Relaxed structures: InGaBP3

Films of InGaBP3 with (010) faces were cut to different thicknesses. Each has the bulk's composition, and bare surfaces. Indices refer to the conventional cell of the ordered crystal (Cm). The in-plane lattice was held at the bulk's, and all atoms relaxed.

InGaBP3 (Cm), relaxed in HSE06:
{"group": "Cm", "cell": {"a": 12.407, "b": 3.677, "c": 5.402, "beta": 115.79}, "sites": [["B", "2a", 0.3355, 0, 0.3274], ["Ga", "2a", 0.4935, 0.5, 0.9932], ["In", "2a", 0.1708, 0.5, 0.6669], ["P", "2a", 0.1832, 0, 0.9906], ["P", "2a", 0.3431, 0.5, 0.5335], ["P", "2a", 0.4739, 0, 0.2384]]}

The (010) surface of InGaBP3 (Cm), 3.7 Å film, relaxed in HSE06:
12
Lattice="11.1669 0.0114 0 0.0037 5.4014 0 0 0 14.8293" pbc="T T F"
P 10.814 3.765 6.302
P 7.668 3.569 6.37
P 3.859 4.215 6.418
In 1.856 2.941 7.144
B 9.303 2.897 7.131
Ga 5.599 2.909 7.225
Ga 0.014 0.202 7.604
B 3.718 0.19 7.698
In 7.438 0.246 7.685
P 9.44 1.52 8.411
P 2.083 0.863 8.459
P 5.228 1.058 8.527

The (010) surface of InGaBP3 (Cm), 3.7 Å film, relaxed in PBEsol:
12
Lattice="11.128 0.0001 0 -0.0017 5.3858 0 0 0 14.8293" pbc="T T F"
P 10.768 3.742 6.29
P 7.639 3.543 6.362
P 3.846 4.197 6.416
B 9.268 2.879 7.132
In 1.84 2.938 7.164
Ga 5.581 2.899 7.239
Ga 0.018 0.206 7.591
B 3.705 0.186 7.698
In 7.405 0.245 7.665
P 9.411 1.504 8.413
P 2.076 0.85 8.467
P 5.204 1.049 8.539

The (010) surface of InGaBP3 (Cm), 3.7 Å film, relaxed in r2SCAN:
12
Lattice="11.1856 0.0027 0 -0.0005 5.4086 0 0 0 14.8293" pbc="T T F"
P 10.83 3.768 6.305
P 7.672 3.563 6.373
P 3.868 4.212 6.433
B 9.315 2.894 7.124
In 1.853 2.946 7.153
Ga 5.61 2.908 7.229
Ga 0.018 0.203 7.6
B 3.722 0.189 7.705
In 7.446 0.243 7.676
P 9.461 1.509 8.396
P 2.08 0.858 8.457
P 5.237 1.062 8.524

The (010) surface of InGaBP3 (Cm), 5.5 Å film, relaxed in HSE06:
18
Lattice="11.1669 0.0114 0 0.0037 5.4014 0 0 0 16.6587" pbc="T T F"
P 7.703 3.73 6.192
P 10.764 3.99 6.289
P 3.858 4.386 6.48
In 1.835 2.889 6.686
Ga 5.623 2.877 6.805
B 9.279 2.942 6.93
P 2.057 0.919 8.329
P 5.327 1.074 8.329
P 9.394 1.567 8.329
B 3.742 5.24 8.329
In 7.531 5.222 8.329
Ga 11.122 5.237 8.329
B 9.279 2.942 9.729
Ga 5.623 2.877 9.854
In 1.835 2.889 9.972
P 3.858 4.386 10.179
P 10.764 3.99 10.369
P 7.703 3.73 10.467

The (010) surface of InGaBP3 (Cm), 5.5 Å film, relaxed in PBEsol:
18
Lattice="11.128 0.0001 0 -0.0017 5.3858 0 0 0 16.6587" pbc="T T F"
P 7.675 3.702 6.184
P 10.71 3.975 6.291
P 3.852 4.395 6.478
In 1.828 2.896 6.703
Ga 5.599 2.869 6.821
B 9.242 2.915 6.941
P 2.051 0.909 8.329
P 5.305 1.057 8.329
P 9.36 1.539 8.329
B 3.72 5.212 8.329
In 7.495 5.172 8.329
Ga 11.083 5.197 8.329
B 9.242 2.915 9.718
Ga 5.599 2.869 9.837
In 1.828 2.896 9.955
P 3.852 4.395 10.181
P 10.71 3.975 10.368
P 7.675 3.702 10.475

The (010) surface of InGaBP3 (Cm), 5.5 Å film, relaxed in r2SCAN:
18
Lattice="11.1856 0.0027 0 -0.0005 5.4086 0 0 0 16.6587" pbc="T T F"
P 7.706 3.723 6.195
P 10.78 3.99 6.294
P 3.87 4.384 6.474
In 1.837 2.891 6.685
Ga 5.631 2.878 6.809
B 9.291 2.939 6.924
P 2.055 0.913 8.329
P 5.332 1.079 8.329
P 9.411 1.563 8.329
B 3.743 5.241 8.329
In 7.533 5.229 8.329
Ga 11.137 5.237 8.329
B 9.291 2.939 9.734
Ga 5.631 2.878 9.85
In 1.837 2.891 9.974
P 3.87 4.384 10.185
P 10.78 3.99 10.365
P 7.706 3.723 10.464

The (010) surface of InGaBP3 (Cm), 7.3 Å film, relaxed in HSE06:
24
Lattice="11.1669 0.0114 0 0.0037 5.4014 0 0 0 18.488" pbc="T T F"
P 7.715 3.682 6.199
P 10.742 3.974 6.288
P 3.869 4.426 6.511
In 1.84 2.97 6.776
Ga 5.612 2.93 6.89
B 9.285 2.947 7.024
In 7.515 5.292 8.179
Ga 11.115 5.307 8.227
P 2.052 0.975 8.276
P 5.314 1.149 8.34
B 3.742 5.338 8.296
P 9.396 1.599 8.431
P 10.899 3.855 10.148
P 3.814 4.294 10.057
B 9.324 2.643 10.192
P 7.638 3.682 10.212
In 1.929 2.586 10.309
Ga 5.53 2.601 10.261
B 3.699 0.241 11.464
Ga 0.027 0.224 11.598
In 7.421 0.275 11.712
P 9.45 1.731 11.977
P 5.157 1.267 12.2
P 2.13 0.976 12.289

The (010) surface of InGaBP3 (Cm), 7.3 Å film, relaxed in PBEsol:
24
Lattice="11.128 0.0001 0 -0.0017 5.3858 0 0 0 18.488" pbc="T T F"
P 7.689 3.661 6.2
P 10.689 3.963 6.299
P 3.86 4.426 6.513
In 1.828 2.976 6.808
Ga 5.591 2.924 6.909
B 9.248 2.926 7.038
In 7.482 5.259 8.186
Ga 11.071 5.276 8.244
P 2.046 0.959 8.278
P 5.292 1.133 8.34
B 3.723 5.31 8.301
P 9.365 1.581 8.434
P 10.855 3.826 10.148
P 3.8 4.274 10.054
Ga 5.508 2.583 10.244
B 9.288 2.617 10.187
P 7.609 3.652 10.21
In 1.919 2.566 10.302
B 3.685 0.233 11.45
Ga 0.028 0.231 11.579
In 7.392 0.283 11.68
P 9.424 1.733 11.975
P 5.125 1.27 12.189
P 2.126 0.968 12.288

The (010) surface of InGaBP3 (Cm), 7.3 Å film, relaxed in r2SCAN:
24
Lattice="11.1856 0.0027 0 -0.0005 5.4086 0 0 0 18.488" pbc="T T F"
P 7.717 3.675 6.202
P 10.759 3.976 6.294
P 3.882 4.424 6.511
In 1.842 2.974 6.777
Ga 5.62 2.929 6.894
B 9.298 2.941 7.014
In 7.518 5.296 8.175
Ga 11.131 5.309 8.228
P 2.051 0.972 8.277
P 5.321 1.154 8.343
B 3.744 5.344 8.297
P 9.414 1.589 8.418
P 10.914 3.86 10.145
P 3.821 4.292 10.071
B 9.337 2.641 10.191
P 7.644 3.677 10.211
In 1.925 2.59 10.313
Ga 5.538 2.604 10.26
B 3.705 0.235 11.474
Ga 0.027 0.223 11.594
In 7.435 0.271 11.712
P 9.475 1.721 11.977
P 5.166 1.271 12.194
P 2.124 0.969 12.286

The (010) surface of InGaBP3 (Cm), 9.1 Å film, relaxed in HSE06:
30
Lattice="11.1669 0.0114 0 0.0037 5.4014 0 0 0 20.3174" pbc="T T F"
P 7.713 3.696 6.176
P 10.745 3.999 6.279
P 3.868 4.44 6.594
In 1.835 2.98 6.761
Ga 5.62 2.942 6.893
B 9.282 2.984 7.014
P 2.049 0.961 8.237
In 7.535 5.324 8.168
Ga 11.093 5.328 8.233
P 5.321 1.142 8.32
P 9.402 1.632 8.424
B 3.747 5.338 8.399
In 1.864 2.62 10.159
Ga 5.566 2.634 10.159
B 9.318 2.691 10.159
P 7.651 3.746 10.159
P 10.861 3.953 10.159
P 3.81 4.299 10.159
P 9.402 1.632 11.894
B 3.747 5.338 11.918
P 5.321 1.142 11.998
P 2.049 0.961 12.08
In 7.535 5.324 12.15
Ga 11.093 5.328 12.084
B 9.282 2.984 13.304
Ga 5.62 2.942 13.424
In 1.835 2.98 13.557
P 3.868 4.44 13.723
P 10.745 3.999 14.039
P 7.713 3.696 14.141

The (010) surface of InGaBP3 (Cm), 9.1 Å film, relaxed in PBEsol:
30
Lattice="11.128 0.0001 0 -0.0017 5.3858 0 0 0 20.3174" pbc="T T F"
P 7.683 3.674 6.179
P 10.693 3.985 6.284
P 3.858 4.447 6.609
In 1.823 2.988 6.804
Ga 5.599 2.942 6.926
B 9.244 2.967 7.029
P 2.042 0.942 8.245
In 7.505 5.292 8.175
Ga 11.046 5.294 8.243
P 5.3 1.129 8.328
P 9.373 1.615 8.426
B 3.73 5.313 8.418
In 1.85 2.608 10.159
Ga 5.547 2.62 10.159
B 9.283 2.661 10.159
P 7.624 3.716 10.159
P 10.813 3.926 10.159
P 3.798 4.278 10.159
P 9.373 1.615 11.891
B 3.73 5.313 11.9
P 5.3 1.129 11.99
P 2.042 0.942 12.073
In 7.505 5.292 12.142
Ga 11.046 5.294 12.075
B 9.244 2.967 13.288
Ga 5.599 2.942 13.391
In 1.823 2.988 13.514
P 3.858 4.447 13.708
P 10.693 3.985 14.033
P 7.683 3.674 14.138

The (010) surface of InGaBP3 (Cm), 9.1 Å film, relaxed in r2SCAN:
30
Lattice="11.1856 0.0027 0 -0.0005 5.4086 0 0 0 20.3174" pbc="T T F"
P 7.715 3.689 6.18
P 10.761 4.002 6.284
P 3.882 4.437 6.585
In 1.836 2.984 6.76
Ga 5.629 2.943 6.897
B 9.295 2.98 7.006
P 2.047 0.955 8.235
In 7.539 5.328 8.166
Ga 11.108 5.329 8.236
P 5.328 1.147 8.321
P 9.421 1.624 8.415
B 3.75 5.341 8.393
In 1.864 2.62 10.159
Ga 5.573 2.635 10.159
B 9.331 2.692 10.159
P 7.654 3.743 10.159
P 10.879 3.956 10.159
P 3.817 4.296 10.159
P 9.421 1.624 11.903
B 3.75 5.341 11.925
P 5.328 1.147 11.996
P 2.047 0.955 12.082
Ga 11.108 5.329 12.082
In 7.539 5.328 12.151
B 9.295 2.98 13.312
Ga 5.629 2.943 13.42
In 1.836 2.984 13.558
P 3.882 4.437 13.732
P 10.761 4.002 14.033
P 7.715 3.689 14.138
